Relaxed structures: Ir3Si2

In Ir3Si2, every Ir atom was replaced by Ru, Pd or Pt. Each began in the structure of Ir3Si2, and the atoms and the lattice relaxed within its symmetry.

Ir3Si2 (P-3m1), relaxed in MS-PBEl (VASP):
{"group": "P-3m1", "cell": {"a": 3.99, "c": 5.07}, "sites": [["Ir", "1a", 0, 0, 0], ["Ir", "2d", "1/3", "2/3", 0.3264], ["Si", "2d", "1/3", "2/3", 0.8019]]}

Ir3Si2 (P-3m1), relaxed in SCAN (VASP):
{"group": "P-3m1", "cell": {"a": 3.967, "c": 5.007}, "sites": [["Ir", "1a", 0, 0, 0], ["Ir", "2d", "1/3", "2/3", 0.3263], ["Si", "2d", "1/3", "2/3", 0.8044]]}

Ru3Si2 (P-3m1), relaxed in PBEsol (our DFT code):
{"group": "P-3m1", "cell": {"a": 3.975, "c": 5.014}, "sites": [["Ru", "1a", 0, 0, 0], ["Ru", "2d", "1/3", "2/3", 0.3299], ["Si", "2d", "1/3", "2/3", 0.8114]]}

Ru3Si2 (P-3m1), relaxed in LDA (VASP):
{"group": "P-3m1", "cell": {"a": 3.957, "c": 4.995}, "sites": [["Ru", "1a", 0, 0, 0], ["Ru", "2d", "1/3", "2/3", 0.3295], ["Si", "2d", "1/3", "2/3", 0.8101]]}

Ru3Si2 (P-3m1), relaxed in MS-PBEl (VASP):
{"group": "P-3m1", "cell": {"a": 3.987, "c": 5.018}, "sites": [["Ru", "1a", 0, 0, 0], ["Ru", "2d", "1/3", "2/3", 0.3312], ["Si", "2d", "1/3", "2/3", 0.8146]]}

Ru3Si2 (P-3m1), relaxed in SCAN (VASP):
{"group": "P-3m1", "cell": {"a": 3.964, "c": 5.003}, "sites": [["Ru", "1a", 0, 0, 0], ["Ru", "2d", "1/3", "2/3", 0.3315], ["Si", "2d", "1/3", "2/3", 0.8149]]}

Pd3Si2 (P-3m1), relaxed in PBEsol (our DFT code):
{"group": "P-3m1", "cell": {"a": 4.08, "c": 5.125}, "sites": [["Pd", "1a", 0, 0, 0], ["Pd", "2d", "1/3", "2/3", 0.3248], ["Si", "2d", "1/3", "2/3", 0.8054]]}

Pd3Si2 (P-3m1), relaxed in LDA (VASP):
{"group": "P-3m1", "cell": {"a": 4.058, "c": 5.1}, "sites": [["Pd", "1a", 0, 0, 0], ["Pd", "2d", "1/3", "2/3", 0.3238], ["Si", "2d", "1/3", "2/3", 0.8036]]}

Pd3Si2 (P-3m1), relaxed in MS-PBEl (VASP):
{"group": "P-3m1", "cell": {"a": 4.096, "c": 5.111}, "sites": [["Pd", "1a", 0, 0, 0], ["Pd", "2d", "1/3", "2/3", 0.3242], ["Si", "2d", "1/3", "2/3", 0.8092]]}

Pd3Si2 (P-3m1), relaxed in SCAN (VASP):
{"group": "P-3m1", "cell": {"a": 4.074, "c": 5.103}, "sites": [["Pd", "1a", 0, 0, 0], ["Pd", "2d", "1/3", "2/3", 0.326], ["Si", "2d", "1/3", "2/3", 0.8085]]}

Pt3Si2 (P-3m1), unstable to distortion according to a learned potential, relaxed in PBEsol (our DFT code):
{"group": "P-3m1", "cell": {"a": 4.115, "c": 5.368}, "sites": [["Pt", "1a", 0, 0, 0], ["Pt", "2d", "1/3", "2/3", 0.2529], ["Si", "2d", "1/3", "2/3", 0.7069]]}

Pt3Si2 (P-3m1), unstable to distortion according to a learned potential, relaxed in LDA (VASP):
{"group": "P-3m1", "cell": {"a": 4.096, "c": 5.369}, "sites": [["Pt", "1a", 0, 0, 0], ["Pt", "2d", "1/3", "2/3", 0.2514], ["Si", "2d", "1/3", "2/3", 0.7032]]}

Pt3Si2 (P-3m1), unstable to distortion according to a learned potential, relaxed in MS-PBEl (VASP):
{"group": "P-3m1", "cell": {"a": 4.13, "c": 5.308}, "sites": [["Pt", "1a", 0, 0, 0], ["Pt", "2d", "1/3", "2/3", 0.2513], ["Si", "2d", "1/3", "2/3", 0.7131]]}

Pt3Si2 (P-3m1), unstable to distortion according to a learned potential, relaxed in SCAN (VASP):
{"group": "P-3m1", "cell": {"a": 4.054, "c": 5.467}, "sites": [["Pt", "1a", 0, 0, 0], ["Pt", "2d", "1/3", "2/3", 0.2467], ["Si", "2d", "1/3", "2/3", 0.6853]]}

Pt3Si2 (P-3m1), held on the lattice of Ir3Si2, relaxed in r2SCAN (our DFT code):
{"group": "P-3m1", "cell": {"a": 3.982, "c": 5.134}, "sites": [["Pt", "1a", 0, 0, 0], ["Pt", "2d", "1/3", "2/3", 0.3277], ["Si", "2d", "1/3", "2/3", 0.7957]]}

Pt3Si2 (P-3m1), held on the lattice of Ir3Si2, relaxed in PBEsol (our DFT code):
{"group": "P-3m1", "cell": {"a": 3.978, "c": 5.111}, "sites": [["Pt", "1a", 0, 0, 0], ["Pt", "2d", "1/3", "2/3", 0.3292], ["Si", "2d", "1/3", "2/3", 0.7978]]}

Pt3Si2 (P-3m1), held on the lattice of Ir3Si2, relaxed in LDA (VASP):
{"group": "P-3m1", "cell": {"a": 3.969, "c": 5.112}, "sites": [["Pt", "1a", 0, 0, 0], ["Pt", "2d", "1/3", "2/3", 0.3289], ["Si", "2d", "1/3", "2/3", 0.7962]]}

Pt3Si2 (P-3m1), held on the lattice of Ir3Si2, relaxed in MS-PBEl (VASP):
{"group": "P-3m1", "cell": {"a": 3.99, "c": 5.07}, "sites": [["Pt", "1a", 0, 0, 0], ["Pt", "2d", "1/3", "2/3", 0.3275], ["Si", "2d", "1/3", "2/3", 0.8016]]}

Pt3Si2 (P-3m1), held on the lattice of Ir3Si2, relaxed in SCAN (VASP):
{"group": "P-3m1", "cell": {"a": 3.967, "c": 5.006}, "sites": [["Pt", "1a", 0, 0, 0], ["Pt", "2d", "1/3", "2/3", 0.3251], ["Si", "2d", "1/3", "2/3", 0.8026]]}
